CdHg5S6 (P1)

This crystal was built from HgTe (P3221) by replacing 16.7% of the Hg by Cd in an ordered pattern, then replacing Te by S.

The geometry is from r2SCAN (VASP, 450 eV cutoff). Single-point runs followed with the hybrid HSE06@PBE (GPAW). Values from PBEsol (VASP) follow a separate relaxation.

Computing times, on virtual CPUs of a shared Intel Xeon server
Method | k-points | One run
r2SCAN (VASP) | 7×4×3 | not given
r2SCAN (GPAW) | 7×4×3 | 6.1 min on 8 CPUs
PBEsol (VASP) | 7×4×3 | not given
GLLB-SC (GPAW) | 7×4×3 | 1.8 min on 8 CPUs
HSE06@PBE (GPAW) | 4×3×2 | 3.6 min on 8 CPUs
One run is the wall time to compute the 12-atom cell from scratch, at fixed geometry with those k-points, plus any analysis of its bands, orbitals and charges, which differs between methods.

Spin-orbit coupling is left out of the properties listed below, though the crystal holds Hg. The formation energy's elemental references include the S8 molecule.

The crystal is triclinic (P1). Its primitive cell in POSCAR format:
CdHg5S6
1.0
4.1462 0.121 -0.1288
-0.2095 -7.3835 -0.134
-1.6824 3.4598 -9.5274
S Cd Hg
6 1 5
Direct
0.9911 0.5095 0.5019
0.4919 0.0069 0.4979
0.4308 0.9009 0.8467
0.9305 0.4014 0.8388
0.3399 0.3206 0.1583
0.8648 0.8103 0.1548
0.3223 0.6736 0.0022
0.8531 0.1497 0.9982
0.9489 0.6656 0.3309
0.4271 0.1666 0.3294
0.6946 0.6931 0.6726
0.205 0.2018 0.6682

Cd has 4 S at 2.51 to 2.71 Å.

Property | r2SCAN | HSE06@PBE | PBEsol
Band gap (eV) | 1.58 | 2.06 | 1.06
Formation energy (eV/atom) | −0.298 | n/a | −0.224
Volume per atom (Å³) | 24.59 | n/a | 23.00
Harmonic-mean electron mass (m_e) | 0.462 | n/a | 0.564
Harmonic-mean hole mass (m_e) | 1.45 | n/a | 1.82

In r2SCAN the gap is indirect; the valence edge is mainly S p. In GPAW, r2SCAN gives a formation energy of −0.347 eV/atom.

At 0 K, the machine-learned potential SevenNet-0 finds no imaginary vibration in a supercell of 24 atoms.